Hexagonal SrRu2Ga3 from first principles

This crystal was derived from CaRu2Ga3 (P6/mmm) by replacing Ca by Sr.

r2SCAN: meta-GGA DFT (our DFT code), gave the structure
HSE06: hybrid DFT (our DFT code), relaxed for itself

Computing times, on virtual CPUs of a shared AMD EPYC server
Method | k-points | One run
r2SCAN (our DFT code) | 8×8×9 | 46 s on 1 CPU
MS2 (VASP) | 8×8×9 | not given
OFR2 (VASP) | 8×8×9 | not given
HSE06 (our DFT code) | 7×7×7 | 45 s on 4 CPUs
PBEsol+DMFT (w2dynamics) | 14×10×10 | not given
One run is the wall time to compute the 6-atom cell from scratch, at fixed geometry with those k-points, plus any analysis of its bands, orbitals and charges, which differs between methods. DMFT's k-points and times are for primitive cells, which can have fewer atoms, and one run covers its bands and all the iterations of its loop.

The plasma energy is the unscreened one, from the bands' slopes on the Fermi surface, which was sampled on a fine grid of its own, and not on the k-mesh. It is not the plasmon's energy, which is shifted by transitions between bands. Among metals that have been measured, Drude fits to optical data mostly come within 10% of such values for simple and noble metals. They are up to about 40% lower for transition metals and their compounds, and lower still for strongly correlated ones. The mean over directions is a root mean square, and can be far from the value in any one direction: here the values in the basal plane and along c differ by a factor of up to 2.1. The product ρλ of resistivity and mean free path follows from the Fermi surface alone, which was sampled on a fine grid of its own, and not on the k-mesh. It assumes one mean free path λ for all electrons, and gives neither ρ nor λ by itself. The smaller it is, the less resistivity a thin film's or wire's surfaces add. As a guide to real films it is rough: among metals that have been measured, fits to resistivity against thickness match it for some, and are larger for most, at times tenfold. The mean over directions is a harmonic one, and can be far from the value in any one direction: here the values in the basal plane and along c differ by a factor of up to 2.8. HSE06 tends to make a metal's bands too wide and its moments too large, so a GGA is often nearer to measurement.

{"space_group": "P6/mmm (No. 191)", "abc_angstrom": [5.7, 5.7, 3.899], "angles": [90, 90, 120], "sites": [["Sr", "1a", 0, 0, 0], ["Ga", "3g", 0, 0.5, 0.5], ["Ru", "2c", 0.3333, 0.6667, 0]]}

Formation energy (eV/atom): r2SCAN gives −0.339, HSE06 gives −0.373
Volume per atom (Å³): r2SCAN gives 18.29, HSE06 gives 18.33
Drude plasma energy (mean over directions), in eV: r2SCAN gives 3.96
Resistivity times mean free path, ρλ (mean over directions), in 10⁻¹⁶ Ω m²: r2SCAN gives 16.7

It has no band gap in r2SCAN, and the states at the Fermi level are mainly Ru d. It has none in HSE06 either. Dynamical mean-field theory (PBEsol+DMFT in w2dynamics; U = 4.7 eV and J = 0.62 eV on Ru d) describes the paramagnet at 600 K. Such results depend on U and J. The paramagnet is a Fermi liquid. It has a mass enhancement of 1.2 and no large unscreened d moment.

At 0 K, PBEsol in our DFT code finds an imaginary vibration in a supercell of 324 atoms, which may only come from too few k-points, though PBEsol in the program VASP finds no imaginary vibration at the zone centre.